Relaxed structures: CaPtGe

Films of CaPtGe with (100) faces were cut to different thicknesses. Each has the bulk's composition, and bare surfaces. Indices refer to the conventional cell of the ordered crystal (Imm2). The in-plane lattice was held at the bulk's, and all atoms relaxed.

The (100) surface of CaPtGe (Imm2), 4.3 Å film, relaxed in r2SCAN:
12
Lattice="7.3194 0 0 0 7.472 0 0 0 15.159" pbc="T T F"
Ge 1.321 6.274 6.181
Ge 5.998 6.274 6.181
Ca 3.66 3.616 6.326
Ca 0 2.36 6.507
Pt 2.314 0.817 7.212
Pt 5.005 0.817 7.212
Pt 1.346 4.553 7.947
Pt 5.974 4.553 7.947
Ca 3.66 6.096 8.652
Ca 0 7.352 8.833
Ge 2.339 2.538 8.978
Ge 4.981 2.538 8.978

The (100) surface of CaPtGe (Imm2), 4.3 Å film, relaxed in PBEsol:
12
Lattice="7.2428 0 0 0 7.4154 0 0 0 15.159" pbc="T T F"
Ge 1.325 6.248 6.156
Ge 5.918 6.248 6.156
Ca 3.621 3.555 6.34
Ca 0 2.323 6.508
Pt 2.293 0.816 7.245
Pt 4.949 0.816 7.245
Pt 1.328 4.523 7.914
Pt 5.915 4.523 7.914
Ca 3.621 6.031 8.651
Ca 0 7.263 8.819
Ge 2.296 2.54 9.003
Ge 4.947 2.54 9.003

The (100) surface of CaPtGe (Imm2), 6.5 Å film, relaxed in r2SCAN:
18
Lattice="7.3194 0 0 0 7.472 0 0 0 17.3179" pbc="T T F"
Ca 3.66 3.866 6.449
Ge 1.28 5.891 6.43
Ge 6.039 5.891 6.43
Ca 0 2.828 6.45
Pt 2.254 0.766 6.735
Pt 5.066 0.766 6.735
Ca 0 0.042 8.659
Ge 2.291 2.278 8.659
Ge 5.029 2.278 8.659
Pt 1.446 4.619 8.659
Pt 5.874 4.619 8.659
Ca 3.66 6.624 8.659
Pt 2.254 0.766 10.583
Pt 5.066 0.766 10.583
Ca 0 2.828 10.868
Ca 3.66 3.866 10.869
Ge 1.28 5.891 10.888
Ge 6.039 5.891 10.888

The (100) surface of CaPtGe (Imm2), 6.5 Å film, relaxed in PBEsol:
18
Lattice="7.2428 0 0 0 7.4154 0 0 0 17.3179" pbc="T T F"
Ca 3.621 3.829 6.45
Ge 1.277 5.857 6.433
Ge 5.966 5.857 6.433
Ca 0 2.79 6.458
Pt 2.256 0.761 6.728
Pt 4.987 0.761 6.728
Ca 0 0.047 8.659
Ge 2.266 2.262 8.659
Ge 4.977 2.262 8.659
Pt 1.41 4.589 8.659
Pt 5.833 4.589 8.659
Ca 3.621 6.557 8.659
Pt 2.256 0.761 10.59
Pt 4.987 0.761 10.59
Ca 0 2.79 10.86
Ca 3.621 3.829 10.868
Ge 1.277 5.857 10.885
Ge 5.966 5.857 10.885

The (100) surface of CaPtGe (Imm2), 8.6 Å film, relaxed in r2SCAN:
24
Lattice="7.3194 0 0 0 7.472 0 0 0 19.4769" pbc="T T F"
Ge 1.268 5.946 6.394
Ge 6.051 5.946 6.394
Ca 0 2.79 6.514
Ca 3.66 3.849 6.536
Pt 2.261 0.745 6.742
Pt 5.058 0.745 6.742
Pt 1.493 4.609 8.542
Pt 5.827 4.609 8.542
Ca 0 0.024 8.709
Ge 2.285 2.171 8.714
Ge 5.035 2.171 8.714
Ca 3.66 6.711 8.734
Ca 0 2.975 10.743
Ca 3.66 3.76 10.768
Ge 1.375 5.907 10.763
Ge 5.944 5.907 10.763
Pt 2.167 0.873 10.935
Pt 5.152 0.873 10.935
Pt 1.398 4.481 12.735
Pt 5.921 4.481 12.735
Ca 0 0.113 12.941
Ca 3.66 6.526 12.963
Ge 2.392 2.21 13.083
Ge 4.928 2.21 13.083

The (100) surface of CaPtGe (Imm2), 8.6 Å film, relaxed in PBEsol:
24
Lattice="7.2428 0 0 0 7.4154 0 0 0 19.4769" pbc="T T F"
Ge 1.268 5.902 6.4
Ge 5.975 5.902 6.4
Ca 0 2.755 6.522
Ca 3.621 3.802 6.545
Pt 2.252 0.743 6.75
Pt 4.991 0.743 6.75
Pt 1.451 4.578 8.552
Pt 5.792 4.578 8.552
Ca 0 0.033 8.71
Ge 2.26 2.166 8.722
Ge 4.983 2.166 8.722
Ca 3.621 6.645 8.733
Ca 0 2.937 10.744
Ca 3.621 3.741 10.767
Ge 1.361 5.874 10.755
Ge 5.881 5.874 10.755
Pt 2.17 0.87 10.925
Pt 5.073 0.87 10.925
Pt 1.369 4.45 12.727
Pt 5.873 4.45 12.727
Ca 0 0.094 12.932
Ca 3.621 6.462 12.955
Ge 2.354 2.195 13.077
Ge 4.889 2.195 13.077

The (100) surface of CaPtGe (Imm2), 10.8 Å film, relaxed in r2SCAN:
30
Lattice="7.3194 0 0 0 7.472 0 0 0 21.6359" pbc="T T F"
Ge 1.26 5.931 6.387
Ge 6.059 5.931 6.387
Ca 0 2.765 6.478
Ca 3.66 3.858 6.503
Pt 2.249 0.742 6.729
Pt 5.07 0.742 6.729
Pt 1.461 4.599 8.543
Pt 5.859 4.599 8.543
Ca 0 0.018 8.739
Ge 2.285 2.209 8.675
Ge 5.035 2.209 8.675
Ca 3.66 6.701 8.741
Pt 2.109 0.879 10.818
Pt 5.211 0.879 10.818
Ca 0 3.033 10.818
Ca 3.66 3.741 10.818
Ge 1.378 5.826 10.818
Ge 5.941 5.826 10.818
Ca 0 0.018 12.896
Ca 3.66 6.701 12.895
Ge 2.285 2.209 12.961
Ge 5.035 2.209 12.961
Pt 1.461 4.599 13.093
Pt 5.859 4.599 13.093
Pt 2.249 0.742 14.907
Pt 5.07 0.742 14.907
Ca 3.66 3.858 15.133
Ca 0 2.765 15.158
Ge 1.26 5.931 15.249
Ge 6.059 5.931 15.249

The (100) surface of CaPtGe (Imm2), 10.8 Å film, relaxed in PBEsol:
30
Lattice="7.2428 0 0 0 7.4154 0 0 0 21.6359" pbc="T T F"
Ge 1.262 5.89 6.398
Ge 5.981 5.89 6.398
Ca 0 2.731 6.488
Ca 3.621 3.808 6.513
Pt 2.244 0.742 6.738
Pt 4.999 0.742 6.738
Pt 1.423 4.571 8.557
Pt 5.819 4.571 8.557
Ca 0 0.026 8.748
Ge 2.257 2.201 8.689
Ge 4.986 2.201 8.689
Ca 3.621 6.633 8.743
Pt 2.112 0.865 10.818
Pt 5.131 0.865 10.818
Ca 0 2.998 10.818
Ca 3.621 3.72 10.818
Ge 1.366 5.787 10.818
Ge 5.877 5.787 10.818
Ca 0 0.026 12.888
Ge 2.257 2.201 12.946
Ge 4.986 2.201 12.946
Ca 3.621 6.633 12.893
Pt 1.423 4.571 13.079
Pt 5.819 4.571 13.079
Pt 2.244 0.742 14.897
Pt 4.999 0.742 14.897
Ca 0 2.731 15.148
Ca 3.621 3.808 15.122
Ge 1.262 5.89 15.238
Ge 5.981 5.89 15.238
